Relaxed structures: Cu2ZnSnSe4

In Cu2ZnSnSe4, one Sn atom in 5 was replaced by Li, Mg or W. All runs used one cell of 40 atoms, in which the atoms and the lattice relaxed.

Li substituting for Sn in Cu2ZnSnSe4 (I-4), 1 in 5, relaxed in r2SCAN:
{"group": "I-4", "cell": {"a": 12.646, "c": 11.405}, "sites": [["Cu", "2a", 0, 0, 0], ["Cu", "2d", 0, 0.5, 0.75], ["Cu", "8g", 0.0979, 0.2946, 0.5034], ["Cu", "8g", 0.1046, 0.8031, 0.2505], ["Li", "2b", 0, 0, 0.5], ["Se", "8g", 0.0431, 0.6565, 0.3697], ["Se", "8g", 0.0442, 0.1432, 0.1307], ["Se", "8g", 0.0551, 0.1519, 0.627], ["Se", "8g", 0.0587, 0.6437, 0.8719], ["Se", "8g", 0.2398, 0.2529, 0.3699], ["Sn", "8g", 0.1009, 0.2994, 0.9991], ["Zn", "2c", 0, 0.5, 0.25], ["Zn", "8g", 0.0909, 0.8005, 0.7466]]}

Li substituting for Sn in Cu2ZnSnSe4 (I-4), 1 in 5, relaxed in PBEsol:
{"group": "I-4", "cell": {"a": 12.529, "c": 11.37}, "sites": [["Cu", "2a", 0, 0, 0], ["Cu", "2d", 0, 0.5, 0.75], ["Cu", "8g", 0.0978, 0.2944, 0.5026], ["Cu", "8g", 0.1046, 0.8027, 0.2503], ["Li", "2b", 0, 0, 0.5], ["Se", "8g", 0.0417, 0.658, 0.369], ["Se", "8g", 0.0427, 0.1419, 0.1314], ["Se", "8g", 0.0554, 0.1517, 0.6269], ["Se", "8g", 0.061, 0.6422, 0.8711], ["Se", "8g", 0.238, 0.254, 0.3688], ["Sn", "8g", 0.1007, 0.2995, 0.9986], ["Zn", "2c", 0, 0.5, 0.25], ["Zn", "8g", 0.0912, 0.8005, 0.7474]]}

Li substituting for Sn in Cu2ZnSnSe4 (I-4), 1 in 5, relaxed in r2SCAN+D3(BJ)-ATM:
{"group": "I-4", "cell": {"a": 12.584, "c": 11.361}, "sites": [["Cu", "2a", 0, 0, 0], ["Cu", "2d", 0, 0.5, 0.75], ["Cu", "8g", 0.098, 0.2944, 0.5033], ["Cu", "8g", 0.1045, 0.8031, 0.2507], ["Li", "2b", 0, 0, 0.5], ["Se", "8g", 0.0428, 0.6566, 0.3697], ["Se", "8g", 0.0441, 0.1432, 0.1308], ["Se", "8g", 0.0549, 0.1512, 0.6265], ["Se", "8g", 0.0591, 0.6437, 0.8717], ["Se", "8g", 0.2396, 0.253, 0.3695], ["Sn", "8g", 0.1009, 0.2994, 0.999], ["Zn", "2c", 0, 0.5, 0.25], ["Zn", "8g", 0.0909, 0.8006, 0.7466]]}

Li substituting for Sn in Cu2ZnSnSe4 (I-4), 1 in 5, relaxed in HSE06:
{"group": "I-4", "cell": {"a": 12.753, "c": 11.381}, "sites": [["Cu", "2a", 0, 0, 0], ["Cu", "2d", 0, 0.5, 0.75], ["Cu", "8g", 0.098, 0.2952, 0.5042], ["Cu", "8g", 0.1051, 0.8028, 0.2499], ["Li", "2b", 0, 0, 0.5], ["Se", "8g", 0.0451, 0.6551, 0.3704], ["Se", "8g", 0.0458, 0.1449, 0.1305], ["Se", "8g", 0.0552, 0.1511, 0.6269], ["Se", "8g", 0.0559, 0.6454, 0.8732], ["Se", "8g", 0.2421, 0.2509, 0.3717], ["Sn", "8g", 0.1008, 0.2992, 0.0004], ["Zn", "2c", 0, 0.5, 0.25], ["Zn", "8g", 0.0905, 0.7999, 0.7459]]}

Mg substituting for Sn in Cu2ZnSnSe4 (I-4), 1 in 5, relaxed in r2SCAN:
{"group": "I-4", "cell": {"a": 12.701, "c": 11.381}, "sites": [["Cu", "2a", 0, 0, 0], ["Cu", "2d", 0, 0.5, 0.75], ["Cu", "8g", 0.098, 0.2967, 0.5018], ["Cu", "8g", 0.1022, 0.8018, 0.25], ["Mg", "2b", 0, 0, 0.5], ["Se", "8g", 0.0433, 0.6559, 0.3695], ["Se", "8g", 0.045, 0.1431, 0.1303], ["Se", "8g", 0.0548, 0.1551, 0.6294], ["Se", "8g", 0.0575, 0.6439, 0.8723], ["Se", "8g", 0.2402, 0.2539, 0.3698], ["Sn", "8g", 0.1014, 0.2993, 0.9991], ["Zn", "2c", 0, 0.5, 0.25], ["Zn", "8g", 0.094, 0.7996, 0.7479]]}

Mg substituting for Sn in Cu2ZnSnSe4 (I-4), 1 in 5, relaxed in PBEsol:
{"group": "I-4", "cell": {"a": 12.596, "c": 11.336}, "sites": [["Cu", "2a", 0, 0, 0], ["Cu", "2d", 0, 0.5, 0.75], ["Cu", "8g", 0.0979, 0.2969, 0.5012], ["Cu", "8g", 0.1021, 0.8014, 0.2495], ["Mg", "2b", 0, 0, 0.5], ["Se", "8g", 0.042, 0.6573, 0.3687], ["Se", "8g", 0.0436, 0.1417, 0.1309], ["Se", "8g", 0.0558, 0.156, 0.6301], ["Se", "8g", 0.0594, 0.6424, 0.8715], ["Se", "8g", 0.2385, 0.2551, 0.3689], ["Sn", "8g", 0.1014, 0.2994, 0.9987], ["Zn", "2c", 0, 0.5, 0.25], ["Zn", "8g", 0.0944, 0.7994, 0.7486]]}

Mg substituting for Sn in Cu2ZnSnSe4 (I-4), 1 in 5, relaxed in r2SCAN+D3(BJ)-ATM:
{"group": "I-4", "cell": {"a": 12.645, "c": 11.334}, "sites": [["Cu", "2a", 0, 0, 0], ["Cu", "2d", 0, 0.5, 0.75], ["Cu", "8g", 0.098, 0.2967, 0.5017], ["Cu", "8g", 0.1021, 0.8017, 0.2499], ["Mg", "2b", 0, 0, 0.5], ["Se", "8g", 0.0432, 0.656, 0.3694], ["Se", "8g", 0.0449, 0.143, 0.1303], ["Se", "8g", 0.0549, 0.155, 0.6294], ["Se", "8g", 0.0578, 0.6438, 0.8722], ["Se", "8g", 0.24, 0.254, 0.3696], ["Sn", "8g", 0.1014, 0.2994, 0.999], ["Zn", "2c", 0, 0.5, 0.25], ["Zn", "8g", 0.094, 0.7995, 0.7481]]}

Mg substituting for Sn in Cu2ZnSnSe4 (I-4), 1 in 5, relaxed in HSE06:
{"group": "I-4", "cell": {"a": 12.777, "c": 11.414}, "sites": [["Cu", "2a", 0, 0, 0], ["Cu", "2d", 0, 0.5, 0.75], ["Cu", "8g", 0.0978, 0.2968, 0.5025], ["Cu", "8g", 0.1031, 0.8019, 0.2495], ["Mg", "2b", 0, 0, 0.5], ["Se", "8g", 0.0454, 0.6548, 0.3702], ["Se", "8g", 0.0465, 0.1451, 0.1296], ["Se", "8g", 0.0544, 0.1544, 0.6293], ["Se", "8g", 0.055, 0.6452, 0.8736], ["Se", "8g", 0.2423, 0.2521, 0.3717], ["Sn", "8g", 0.1014, 0.2993, 0.9999], ["Zn", "2c", 0, 0.5, 0.25], ["Zn", "8g", 0.0936, 0.7993, 0.7478]]}

W substituting for Sn in Cu2ZnSnSe4 (I-4), 1 in 5, spin-polarized, relaxed in r2SCAN:
{"group": "I-4", "cell": {"a": 12.696, "c": 11.354}, "sites": [["Cu", "2a", 0, 0, 0], ["Cu", "2d", 0, 0.5, 0.75], ["Cu", "8g", 0.1001, 0.8018, 0.2534], ["Cu", "8g", 0.1017, 0.2978, 0.4997], ["Se", "8g", 0.0425, 0.6551, 0.3711], ["Se", "8g", 0.0446, 0.1426, 0.1309], ["Se", "8g", 0.0512, 0.1495, 0.6224], ["Se", "8g", 0.059, 0.6451, 0.8694], ["Se", "8g", 0.2444, 0.7451, 0.1313], ["Sn", "8g", 0.0984, 0.2998, 0], ["W", "2b", 0, 0, 0.5], ["Zn", "2c", 0, 0.5, 0.25], ["Zn", "8g", 0.0991, 0.8003, 0.7485]]}

W substituting for Sn in Cu2ZnSnSe4 (I-4), 1 in 5, spin-polarized, relaxed in PBEsol:
{"group": "I-4", "cell": {"a": 12.601, "c": 11.296}, "sites": [["Cu", "2a", 0, 0, 0], ["Cu", "2d", 0, 0.5, 0.75], ["Cu", "8g", 0.1002, 0.8013, 0.2532], ["Cu", "8g", 0.102, 0.2972, 0.5], ["Se", "8g", 0.0405, 0.6565, 0.3706], ["Se", "8g", 0.0432, 0.1409, 0.1319], ["Se", "8g", 0.0522, 0.1487, 0.6221], ["Se", "8g", 0.0613, 0.6437, 0.8682], ["Se", "8g", 0.2435, 0.744, 0.1319], ["Sn", "8g", 0.0977, 0.3001, 0.0002], ["W", "2b", 0, 0, 0.5], ["Zn", "2c", 0, 0.5, 0.25], ["Zn", "8g", 0.0993, 0.8004, 0.7485]]}

W substituting for Sn in Cu2ZnSnSe4 (I-4), 1 in 5, spin-polarized, relaxed in r2SCAN+D3(BJ)-ATM:
{"group": "I-4", "cell": {"a": 12.642, "c": 11.305}, "sites": [["Cu", "2a", 0, 0, 0], ["Cu", "2d", 0, 0.5, 0.75], ["Cu", "8g", 0.1002, 0.8019, 0.2535], ["Cu", "8g", 0.1017, 0.2977, 0.4998], ["Se", "8g", 0.0423, 0.6552, 0.3709], ["Se", "8g", 0.0446, 0.1424, 0.1311], ["Se", "8g", 0.0514, 0.1498, 0.6226], ["Se", "8g", 0.0591, 0.645, 0.8694], ["Se", "8g", 0.2444, 0.745, 0.1314], ["Sn", "8g", 0.0984, 0.2999, 0.0001], ["W", "2b", 0, 0, 0.5], ["Zn", "2c", 0, 0.5, 0.25], ["Zn", "8g", 0.099, 0.8003, 0.7485]]}

W substituting for Sn in Cu2ZnSnSe4 (I-4), 1 in 5, spin-polarized, relaxed in HSE06:
{"group": "I-4", "cell": {"a": 12.792, "c": 11.392}, "sites": [["Cu", "2a", 0, 0, 0], ["Cu", "2d", 0, 0.5, 0.75], ["Cu", "8g", 0.1002, 0.8016, 0.253], ["Cu", "8g", 0.1013, 0.2984, 0.4999], ["Se", "8g", 0.0451, 0.6533, 0.3721], ["Se", "8g", 0.0463, 0.145, 0.1296], ["Se", "8g", 0.0498, 0.1482, 0.6221], ["Se", "8g", 0.0562, 0.6469, 0.8705], ["Se", "8g", 0.2459, 0.7469, 0.1299], ["Sn", "8g", 0.0988, 0.2997, 0.9998], ["W", "2b", 0, 0, 0.5], ["Zn", "2c", 0, 0.5, 0.25], ["Zn", "8g", 0.0994, 0.8004, 0.7486]]}
